Orthorhombic TiPd3Si5 from first principles

TiPd3Si5 was modelled from TaNi3Si5 (Imm2; itself made from NiSi2 by substitution) by replacing Ni by Pd, then replacing Ta by Ti.

How was it computed?
Structure relaxed by r2SCAN in the program VASP. Relaxed separately: PBEsol (VASP) and the machine-learned potential MACE-MPA-0.

Computing times, on virtual CPUs of a shared Intel Xeon server
Method | k-points | One run
r2SCAN (VASP) | 8×8×8 | 4.9 min on 2 CPUs
PBEsol (VASP) | 8×8×8 | 3.8 min on 1 CPU
LAK (VASP) | 8×8×8 | 6.4 min on 2 CPUs
mBEEF (VASP) | 8×8×8 | 4 min on 6 CPUs
MACE-MPA-0 | n/a | under 1 s on 1 CPU
One run is the wall time to compute the 9-atom cell from scratch, at fixed geometry with those k-points, plus any analysis of its bands, orbitals and charges, which differs between methods.

The density of states is a broadened average over interpolated bands, and can be 20% or more from the value at the Fermi level itself.

What does the calculation predict?
Property | r2SCAN | PBEsol | MACE-MPA-0
Formation energy (eV/atom) | −0.280 | −0.376 | −0.325
Volume per atom (Å³) | 16.21 | 16.03 | 16.56
Bulk modulus (GPa) | n/a | n/a | 143
Density of states at E_F (states/eV per atom) | 0.34 | 0.41 | n/a

It has no band gap in r2SCAN, and the states at the Fermi level are mainly Ti d and Pd d.

What is known of its stability?
At 0 K, MACE-MPA-0 finds no imaginary vibration in a supercell of 36 atoms.

Where are the atoms?
The crystal is orthorhombic (Imm2). Its primitive cell in extended XYZ format, in Å:
9
Lattice="-4.0862 0 0 0 0 -5.7411 2.0431 -6.2202 -2.8706" pbc="T T T"
Si -2.043 -2.027 -4.313
Si -2.043 -2.093 -1.458
Si 0 0 -1.396
Si 0 -4.193 -7.184
Si 0 -4.127 -4.329
Pd 0 -2.118 -5.768
Pd -2.043 0 -2.811
Pd -2.043 -4.102 -2.897
Ti 0 0 -4.29